Relaxed structures: Sc2SiO5

In Sc2SiO5, every Si atom was replaced by Ti, Ge or Sn. Each began in the structure of Sc2SiO5, and the atoms and the lattice relaxed within its symmetry.

Sc2SiO5 (Cmc21), relaxed in HSE06:
{"group": "Cmc2_1", "cell": {"a": 14.19, "b": 4.991, "c": 5.187}, "sites": [["O", "4a", 0, 0.465, 0.3948], ["O", "8b", 0.0935, 0.1155, 0.1145], ["O", "8b", 0.226, 0.4878, 0.7063], ["Sc", "8b", 0.1821, 0.1976, 0.4451], ["Si", "4a", 0, 0.2958, 0.1154]]}

Sc2SiO5 (Cmc21), relaxed in r2SCAN+rVV10:
{"group": "Cmc2_1", "cell": {"a": 14.041, "b": 4.993, "c": 5.18}, "sites": [["O", "4a", 0, 0.4574, 0.3981], ["O", "8b", 0.0941, 0.1156, 0.1085], ["O", "8b", 0.2244, 0.4867, 0.7094], ["Sc", "8b", 0.1816, 0.1977, 0.4476], ["Si", "4a", 0, 0.2967, 0.1128]]}

Sc2SiO5 (Cmc21), relaxed in HSE12:
{"group": "Cmc2_1", "cell": {"a": 14.161, "b": 4.982, "c": 5.179}, "sites": [["O", "4a", 0, 0.4655, 0.3941], ["O", "8b", 0.0934, 0.1154, 0.1146], ["O", "8b", 0.2259, 0.488, 0.7065], ["Sc", "8b", 0.1821, 0.1978, 0.4453], ["Si", "4a", 0, 0.2958, 0.115]]}

Sc2TiO5 (Cmc21), unstable to distortion according to a learned potential, relaxed in HSE06:
{"group": "Cmc2_1", "cell": {"a": 14.656, "b": 5.083, "c": 5.367}, "sites": [["O", "4a", 0, 0.4532, 0.3937], ["O", "8b", 0.0995, 0.0653, 0.1361], ["O", "8b", 0.2231, 0.4912, 0.6953], ["Sc", "8b", 0.1874, 0.1952, 0.4372], ["Ti", "4a", 0, 0.2652, 0.111]]}

Sc2TiO5 (Cmc21), unstable to distortion according to a learned potential, relaxed in PBEsol:
{"group": "Cmc2_1", "cell": {"a": 14.567, "b": 5.076, "c": 5.349}, "sites": [["O", "4a", 0, 0.4466, 0.3988], ["O", "8b", 0.1002, 0.0625, 0.1352], ["O", "8b", 0.2224, 0.4917, 0.694], ["Sc", "8b", 0.1875, 0.195, 0.4369], ["Ti", "4a", 0, 0.2647, 0.1111]]}

Sc2TiO5 (Cmc21), unstable to distortion according to a learned potential, relaxed in r2SCAN:
{"group": "Cmc2_1", "cell": {"a": 14.596, "b": 5.096, "c": 5.377}, "sites": [["O", "4a", 0, 0.4461, 0.3983], ["O", "8b", 0.0999, 0.064, 0.1342], ["O", "8b", 0.2222, 0.4907, 0.6955], ["Sc", "8b", 0.1872, 0.1958, 0.4371], ["Ti", "4a", 0, 0.2659, 0.11]]}

Sc2TiO5 (Cmc21), unstable to distortion according to a learned potential, relaxed in r2SCAN+rVV10:
{"group": "Cmc2_1", "cell": {"a": 14.49, "b": 5.089, "c": 5.368}, "sites": [["O", "4a", 0, 0.4418, 0.4003], ["O", "8b", 0.1, 0.0631, 0.1333], ["O", "8b", 0.2214, 0.4905, 0.6959], ["Sc", "8b", 0.1871, 0.1966, 0.4374], ["Ti", "4a", 0, 0.2665, 0.1085]]}

Sc2TiO5 (Cmc21), unstable to distortion according to a learned potential, relaxed in HSE12:
{"group": "Cmc2_1", "cell": {"a": 14.623, "b": 5.074, "c": 5.359}, "sites": [["O", "4a", 0, 0.4536, 0.3925], ["O", "8b", 0.0994, 0.0651, 0.1365], ["O", "8b", 0.2231, 0.4914, 0.6956], ["Sc", "8b", 0.1873, 0.1955, 0.4376], ["Ti", "4a", 0, 0.2651, 0.1101]]}

Sc2GeO5 (Cmc21), unstable to distortion according to a learned potential, relaxed in PBEsol:
{"group": "Cmc2_1", "cell": {"a": 14.275, "b": 5.089, "c": 5.248}, "sites": [["Ge", "4a", 0, 0.2861, 0.1082], ["O", "4a", 0, 0.4166, 0.4312], ["O", "8b", 0.1012, 0.0999, 0.1074], ["O", "8b", 0.2237, 0.4889, 0.7027], ["Sc", "8b", 0.1853, 0.1985, 0.4412]]}

Sc2GeO5 (Cmc21), unstable to distortion according to a learned potential, relaxed in r2SCAN:
{"group": "Cmc2_1", "cell": {"a": 14.311, "b": 5.095, "c": 5.274}, "sites": [["Ge", "4a", 0, 0.2864, 0.1088], ["O", "4a", 0, 0.4236, 0.4253], ["O", "8b", 0.1002, 0.1001, 0.1089], ["O", "8b", 0.2235, 0.4878, 0.7038], ["Sc", "8b", 0.1849, 0.1986, 0.4413]]}

Sc2GeO5 (Cmc21), unstable to distortion according to a learned potential, relaxed in r2SCAN+rVV10:
{"group": "Cmc2_1", "cell": {"a": 14.199, "b": 5.094, "c": 5.258}, "sites": [["Ge", "4a", 0, 0.2876, 0.107], ["O", "4a", 0, 0.4197, 0.427], ["O", "8b", 0.1006, 0.1009, 0.106], ["O", "8b", 0.2227, 0.4875, 0.7054], ["Sc", "8b", 0.1848, 0.1991, 0.4426]]}

Sc2GeO5 (Cmc21), unstable to distortion according to a learned potential, relaxed in HSE12:
{"group": "Cmc2_1", "cell": {"a": 14.373, "b": 5.066, "c": 5.268}, "sites": [["Ge", "4a", 0, 0.2843, 0.1112], ["O", "4a", 0, 0.4316, 0.421], ["O", "8b", 0.0994, 0.0976, 0.114], ["O", "8b", 0.2243, 0.4888, 0.7013], ["Sc", "8b", 0.1852, 0.198, 0.4396]]}

Sc2SnO5 (Cmc21), unstable to distortion according to a learned potential, relaxed in PBEsol:
{"group": "Cmc2_1", "cell": {"a": 14.287, "b": 5.04, "c": 5.215}, "sites": [["O", "4a", 0, 0.4201, 0.3373], ["O", "8b", 0.0914, 0.0338, 0.7208], ["O", "8b", 0.2238, 0.4941, 0.19], ["Sc", "8b", 0.1834, 0.2049, 0.4458], ["Sn", "4a", 0, 0.2124, 0.9914]]}

Sc2SnO5 (Cmc21), unstable to distortion according to a learned potential, relaxed in r2SCAN:
{"group": "Cmc2_1", "cell": {"a": 14.329, "b": 5.045, "c": 5.229}, "sites": [["O", "4a", 0, 0.4248, 0.3324], ["O", "8b", 0.0906, 0.0331, 0.7215], ["O", "8b", 0.2236, 0.4932, 0.1901], ["Sc", "8b", 0.1829, 0.2056, 0.447], ["Sn", "4a", 0, 0.2119, 0.9922]]}

Sc2SnO5 (Cmc21), unstable to distortion according to a learned potential, relaxed in r2SCAN+rVV10:
{"group": "Cmc2_1", "cell": {"a": 14.24, "b": 5.035, "c": 5.222}, "sites": [["O", "4a", 0, 0.4225, 0.3356], ["O", "8b", 0.0907, 0.0348, 0.7221], ["O", "8b", 0.2229, 0.4925, 0.1885], ["Sc", "8b", 0.1827, 0.206, 0.446], ["Sn", "4a", 0, 0.2125, 0.9933]]}

Sc2SnO5 (Cmc21), unstable to distortion according to a learned potential, relaxed in HSE12:
{"group": "Cmc2_1", "cell": {"a": 14.332, "b": 5.023, "c": 5.203}, "sites": [["O", "4a", 0, 0.4297, 0.3261], ["O", "8b", 0.0902, 0.0308, 0.7211], ["O", "8b", 0.2244, 0.4941, 0.1926], ["Sc", "8b", 0.1828, 0.206, 0.4488], ["Sn", "4a", 0, 0.2112, 0.9909]]}

Sc2GeO5 (Cmc21), held on the lattice of Sc2SiO5, relaxed in HSE06:
{"group": "Cmc2_1", "cell": {"a": 14.193, "b": 4.99, "c": 5.188}, "sites": [["Ge", "4a", 0, 0.2858, 0.1093], ["O", "4a", 0, 0.4163, 0.4316], ["O", "8b", 0.1004, 0.0989, 0.1057], ["O", "8b", 0.2225, 0.4872, 0.7033], ["Sc", "8b", 0.1845, 0.1992, 0.4415]]}

Sc2GeO5 (Cmc21), held on the lattice of Sc2SiO5, relaxed in PBEsol:
{"group": "Cmc2_1", "cell": {"a": 14.093, "b": 4.986, "c": 5.178}, "sites": [["Ge", "4a", 0, 0.288, 0.1074], ["O", "4a", 0, 0.4042, 0.4395], ["O", "8b", 0.1019, 0.1013, 0.1006], ["O", "8b", 0.2219, 0.4873, 0.7042], ["Sc", "8b", 0.1846, 0.1996, 0.4428]]}

Sc2GeO5 (Cmc21), held on the lattice of Sc2SiO5, relaxed in r2SCAN:
{"group": "Cmc2_1", "cell": {"a": 14.129, "b": 4.999, "c": 5.191}, "sites": [["Ge", "4a", 0, 0.2881, 0.1077], ["O", "4a", 0, 0.4104, 0.4345], ["O", "8b", 0.1009, 0.1016, 0.1015], ["O", "8b", 0.2218, 0.4862, 0.7055], ["Sc", "8b", 0.1841, 0.1998, 0.4429]]}

Sc2GeO5 (Cmc21), held on the lattice of Sc2SiO5, relaxed in r2SCAN+rVV10:
{"group": "Cmc2_1", "cell": {"a": 14.041, "b": 4.993, "c": 5.18}, "sites": [["Ge", "4a", 0, 0.2896, 0.1067], ["O", "4a", 0, 0.4065, 0.4366], ["O", "8b", 0.1013, 0.103, 0.0987], ["O", "8b", 0.2212, 0.4858, 0.7067], ["Sc", "8b", 0.184, 0.2002, 0.4439]]}

Sc2GeO5 (Cmc21), held on the lattice of Sc2SiO5, relaxed in HSE12:
{"group": "Cmc2_1", "cell": {"a": 14.161, "b": 4.982, "c": 5.179}, "sites": [["Ge", "4a", 0, 0.2857, 0.1092], ["O", "4a", 0, 0.4178, 0.4304], ["O", "8b", 0.1002, 0.0985, 0.1062], ["O", "8b", 0.2224, 0.4873, 0.7033], ["Sc", "8b", 0.1845, 0.1992, 0.4417]]}
